Relaxed structures: ScGaO3

One point defect at a time was put into ScGaO3: Ga vacancy (6-fold site); Sc vacancy (6-fold site); Cu interstitial. The perfect cell has 30 atoms. Its lattice was held, and the atoms relaxed.

ScGaO3 (Cm), relaxed in PBE:
{"group": "Cm", "cell": {"a": 12.007, "b": 3.13, "c": 6.448, "beta": 106.65}, "sites": [["Ga", "2a", 0.1504, 0.5, 0.3194], ["Ga", "2a", 0.388, 0.5, 0.1876], ["O", "2a", 0.0237, 0.5, 0.7749], ["O", "2a", 0.1651, 0, 0.5304], ["O", "2a", 0.1755, 0, 0.1462], ["O", "2a", 0.3011, 0.5, 0.8825], ["O", "2a", 0.3385, 0.5, 0.4465], ["O", "2a", 0.4774, 0, 0.2195], ["Sc", "2a", 0.1298, 0, 0.8239], ["Sc", "2a", 0.3506, 0, 0.6691]]}

A neutral Ga vacancy (6-fold site) in ScGaO3 (Cm), 30-atom cell, spin-polarized, relaxed in PBE:
29
Lattice="-1.6315 6.2381 -3.1302 -6.761 3.1191 1.5651 5.1295 3.1191 4.6953" pbc="T T T"
O -1.638 4.972 -1.584
Sc -2.745 4.341 -0.044
O 0.724 6.656 -0.041
Sc -6.34 8.144 0.001
O 0.605 3.816 0.078
Ga -0.5 8.262 0.074
O -4.237 8.469 0.323
O -4.065 5.814 0.501
O 1.06 8.976 1.075
O -1.61 4.742 1.538
Ga -5.605 5.067 1.474
O -1.618 7.651 1.528
O 0.29 1.541 1.561
O -4.383 3.449 1.598
Sc 0.359 5.159 1.554
O 2.635 5.417 1.575
Ga -3.523 7.311 1.644
Sc 2.398 7.485 1.556
O -3.185 10.997 1.565
O 0.625 3.879 3.077
Ga 3.239 4.249 3.09
Sc -2.686 4.27 3.125
O 0.711 6.886 3.076
Ga -0.716 8.132 3.131
O -3.643 6.071 3.154
O -0.902 9.979 3.153
O 2.532 5.448 4.382
O -1.62 7.656 4.723
Sc 0.479 5.015 4.762

A neutral Sc vacancy (6-fold site) in ScGaO3 (Cm), 30-atom cell, spin-polarized, relaxed in PBE:
29
Lattice="-1.6315 6.2381 -3.1302 -6.761 3.1191 1.5651 5.1295 3.1191 4.6953" pbc="T T T"
Ga -3.704 7.34 -1.652
O -1.543 4.651 -1.378
Sc -6.405 8.262 -0.144
O -2.46 2.264 -0.026
O -3.649 6.098 -0.048
O 0.541 6.659 -0.042
Ga -0.826 7.972 -0.043
O -4.206 8.551 -0.035
Sc -2.908 4.162 0.149
O -0.167 1.473 1.52
Ga -5.945 5.038 1.548
O 2.576 5.436 1.529
O -5.802 6.951 1.539
Ga -3.78 7.4 1.525
O -1.824 7.798 1.525
O 1.595 9.208 1.457
O -1.588 4.685 1.638
Sc 0.377 5.113 1.624
O -4.452 3.857 1.742
O -3.221 10.928 1.721
Sc 2.396 7.434 1.771
O 1.189 3.57 2.839
O 0.662 6.852 2.941
Ga 3.084 4.265 3.141
O -3.574 6.165 3.116
Ga -0.804 8.009 3.089
Sc -2.746 4.314 3.243
O -0.465 9.856 3.296
O -1.738 7.727 4.672

A neutral Cu interstitial in ScGaO3 (Cm), 30-atom cell, spin-polarized, relaxed in PBE:
31
Lattice="-1.6315 6.2381 -3.1302 -6.761 3.1191 1.5651 5.1295 3.1191 4.6953" pbc="T T T"
Ga -3.595 7.407 -1.598
O -1.55 4.767 -1.538
O -1.663 7.737 -1.496
O -4.063 5.941 -0.411
O -4.197 8.643 -0.236
Ga -0.394 8.287 -0.11
O -2.521 2.376 0.044
Sc -2.781 4.426 -0.025
O 0.785 6.676 -0.018
Sc -6.348 8.266 0.022
O 0.841 3.834 0.062
Cu -2.683 8.783 0.997
O -1.69 4.952 1.547
O 1.525 9.283 1.547
O -3.218 10.921 1.531
O -4.518 3.788 1.574
Ga -5.99 5.011 1.569
Sc 0.276 5.313 1.642
Sc 2.439 7.475 1.582
O -1.124 7.828 1.572
O 2.522 5.404 1.757
Ga -3.969 7.117 1.921
O 0.616 3.932 3.147
Sc -2.802 4.389 3.086
O -0.925 10.232 3.106
O 0.703 6.721 3.174
Ga -0.462 8.351 3.244
Ga 3.166 4.37 3.253
O -4.025 5.957 3.539
O -1.691 7.779 4.642
Sc 0.383 5.222 4.696
